Relaxed structures: ZrNi4As2

The amount of Al in ZrNi4As2 was varied, by putting it in place of one Ni atom in cells of 28 and 14 atoms. In each cell the atoms and the lattice relaxed.

ZrNi4As2 (P42/mnm), relaxed in PBEsol:
{"group": "P4_2/mnm", "cell": {"a": 6.991, "c": 3.711}, "sites": [["As", "4g", 0.2168, 0.7832, 0], ["Ni", "8i", 0.0904, 0.3445, 0], ["Zr", "2b", 0, 0, 0.5]]}

Al substituting for Ni in ZrNi4As2 (P42/mnm), 6.25% Al, relaxed in PBEsol:
28
Lattice="0 0 7.4435 6.9922 -0.0076 3.7218 -0.0075 7.0619 3.7218" pbc="T T T"
Ni 0.643 2.43 3.678
Zr 3.498 3.526 3.728
Ni 2.43 0.647 3.773
As 1.514 5.608 3.795
Zr 0.003 0.047 5.583
Zr 6.952 0.007 5.583
Ni 4.124 1.047 5.583
As 1.974 2.024 5.583
Ni 5.793 2.915 5.583
Ni 1.137 4.169 5.583
As 5.018 5.105 5.583
Ni 2.903 6.002 5.583
Ni 2.43 0.647 7.393
As 5.479 1.536 7.437
Zr 3.498 3.526 7.437
Ni 6.386 4.644 7.448
As 1.514 5.608 7.371
Ni 0.643 2.43 7.487
Ni 4.591 6.418 7.469
Ni 4.19 1.071 9.304
As 2.058 1.883 9.304
Ni 5.93 2.898 9.304
Al 0.897 4.079 9.304
As 4.976 5.036 9.304
Ni 2.758 5.799 9.304
Ni 4.591 6.418 11.14
As 5.479 1.536 11.172
Ni 6.386 4.644 11.161

Al substituting for Ni in ZrNi4As2 (P42/mnm), 12.5% Al, relaxed in PBEsol:
14
Lattice="0 0 3.7288 6.9834 -0.0469 0 -0.0466 7.1534 0" pbc="T T T"
Ni 2.469 0.675 0
As 5.462 1.529 0
Ni 0.64 2.468 0
Zr 3.485 3.548 0
Ni 6.376 4.686 0
As 1.468 5.785 0
Ni 4.566 6.47 0
Zr 6.956 0.014 1.864
Ni 4.177 0.997 1.864
As 2.054 1.938 1.864
Ni 5.798 2.934 1.864
Al 0.904 4.127 1.864
As 4.952 5.122 1.864
Ni 2.765 5.851 1.864
